Crystal record: AuInAg2 (P4mm)

AuInAg2 was modelled from AuInSn2 (Cmm2; itself made from In by substitution) by replacing Sn by Ag.

How was it computed?
r2SCAN: meta-GGA DFT (our DFT code), gave the structure
HSE06: hybrid DFT (our DFT code), relaxed for itself
PBEsol: plane-wave DFT (our DFT code), relaxed for itself

Computing times, on virtual CPUs of a shared AMD EPYC server
Method | k-points | One run
r2SCAN (our DFT code) | 12×12×5 | 41 s on 1 CPU
r2SCAN (GPAW) | 12×12×5 | not given
PBEsol (our DFT code) | 12×12×5 | 31 s on 1 CPU
r2SCAN+D3(BJ)-ATM (our DFT code) | 12×12×5 | 35 s on 1 CPU
r2SCAN-L (VASP) | 12×12×5 | not given
HSE06 (our DFT code) | 10×10×4 | 49 s on 4 CPUs
HISS+SOC (our DFT code) | 10×10×4 | 2.2 min on 12 CPUs
One run is the wall time to compute the 4-atom cell from scratch, at fixed geometry with those k-points, plus any analysis of its bands, orbitals and charges, which differs between methods.

The cell's proportions changed by 44% as it relaxed. A machine-learned potential finds that this structure, once disturbed, distorts and gains at least 10 meV per atom. The Fermi velocity is from interpolated bands, which at times puts it 10 to 20% too low. HSE06 tends to make a metal's bands too wide and its moments too large, so a GGA is often nearer to measurement. The density of states is a broadened average over interpolated bands, and can be 20% or more from the value at the Fermi level itself.

What does the calculation predict?
Property | r2SCAN | HSE06 | PBEsol
Formation energy (eV/atom) | −0.074 | −0.087 | −0.069
Volume per atom (Å³) | 18.83 | 18.98 | 18.19
Density of states at E_F (states/eV per atom) | 0.32 | 0.28 | 0.35
Highest phonon at Γ (cm⁻¹) | n/a | 142 | 157
Mean Fermi velocity (10⁵ m/s) | 11.2 | 12.7 | 10.3

It has no band gap in r2SCAN. It has none in HSE06 or HISS+SOC either.

What is known of its stability?
At 0 K, PBEsol finds almost no stiffness against one strain, though HSE06 finds no imaginary vibration at the zone centre.

Where are the atoms?
data_AuInAg2
_symmetry_space_group_name_H-M 'P4mm'
_symmetry_Int_Tables_number 99
_cell_length_a 3.601
_cell_length_b 3.601
_cell_length_c 5.81
_cell_angle_alpha 90
_cell_angle_beta 90
_cell_angle_gamma 90
loop_
_atom_site_label
_atom_site_fract_x
_atom_site_fract_y
_atom_site_fract_z
In1 0.5 0.5 0.244
Ag1 0.5 0.5 0.7453
Ag2 0 0 0.5109
Au1 0 0 0.9999